Triclinic BaV2Ga2O7 from first principles

The starting structure is that of BaSb2Al2O7 (R32), with Sb replaced by V, and Al replaced by Ga.

VASP relaxed the atoms and the lattice in PBE+U, with PBE PAW potentials (O, V_pv, Ga_d, Ba_sv_GW), a 520 eV cutoff, Gaussian smearing of 0.05 eV, U = 3.25 eV on V d and 5×5×5 k-points along the computed cell's own vectors. r2SCAN was run once at that geometry, with no U, from the same starting spins. The spins are collinear and spin–orbit coupling is left out, so no moment has an orbital part. An atom's moment is the part within a sphere round it, so the atoms' moments needn't add up to the cell's. In a test, such moments on V to Ni lay typically 0.2 to 0.4 μB from measured ordered moments. In a test, a search of spin orders like the one below ended with antiparallel spins for three in four known antiferromagnets, and with parallel ones for seven in eight ferromagnets.

Computing times, on virtual CPUs of a shared server
Method | k-points | Work | Runs | Total CPU time
PBE+U (VASP) | 5×5×5 | 1 cell of 12 atoms, relaxed | 33 | 24 h
r2SCAN (VASP) | 5×5×5 | 1 cell of 12 atoms, fixed geometry | 1 | 89 min
A total includes any relaxation, mostly from another method's geometry, and further runs for band edges, spin states, other properties or references, whose cells and meshes can differ.

The atoms moved far, or the cell changed much in shape, as it relaxed. So its bonds may not be those of the starting structure. The PBE+U formation energy is against the pure elements, each relaxed by the same method but with no U on V. It includes the fitted corrections of Wang et al. (2021) that the Materials Project uses: −0.687 eV for each O and −1.700 eV for each V. In a test on known compounds, such values lay typically 0.05 eV per atom from measured enthalpies, and over 0.18 in one case of ten. It doesn't show whether the crystal is stable against other compounds.

Net spin moment of the 12-atom cell: PBE+U gives 4.00 μB, r2SCAN gives 4.00 μB
Formation energy: PBE+U gives −2.372 eV/atom
Volume: PBE+U gives 17.47 Å³ per atom

In PBE+U the state given has parallel spins, and a gap at the computed k-points. Its spins started with sizes of 3 μB on V. The crystal was first relaxed from a start with parallel spins, and two other patterns of signs were then tried at that geometry. The first state was taken further. The nearest other had antiparallel spins that cancel, and lay within 1 meV per atom of V of it, above or below. So small a difference leaves the true order open. While the symmetry was kept, the lowest of these states had partly filled d levels and no gap. So it was relaxed again with no symmetry, which lets the d orbitals fill otherwise. That lowered it by 174 meV per atom, and gave the structure and values here. The orders weren't compared again. Any distortions of under 0.02 Å were then averaged out. The crystal started in the space group R32 and ended in P1. That change may belong to this one state at 0 K, and need not be seen in a sample.

The crystal is triclinic, P1 (No. 1), with a = 5.541 Å, b = 5.616 Å, c = 8.083 Å, α = 88.6°, β = 74.8°, γ = 60.5°. These and the sites are of the conventional cell, and the computed one has 12 atoms.

Element | Site | Position | Spin moment in PBE+U (μB) | Spin moment in r2SCAN (μB)
O | 1a | 0.1341, 0.1129, 0.2174 | −0.06 | −0.07
O | 1a | 0.7220, 0.8765, 0.3137 | −0.02 | −0.01
O | 1a | 0.4911, 0.4802, 0.3073 | −0.03 | −0.03
O | 1a | 0.5205, 0.8849, 0.7618 | 0.00 | 0.00
O | 1a | 0.2932, 0.5048, 0.7616 | −0.01 | 0.00
O | 1a | 0.8323, 0.0894, 0.9649 | 0.00 | 0.00
O | 1a | 0.9761, 0.0447, 0.6259 | 0.00 | 0.02
V | 1a | 0.5956, 0.1713, 0.7979 | 1.88 | 1.82
V | 1a | 0.4430, 0.8226, 0.2609 | 1.84 | 1.76
Ga | 1a | 0.7958, 0.1360, 0.1987 | 0.01 | 0.01
Ga | 1a | 0.1902, 0.8727, 0.7832 | 0.02 | 0.03
Ba | 1a | 0.0064, 0.5117, 0.5229 | 0.00 | 0.00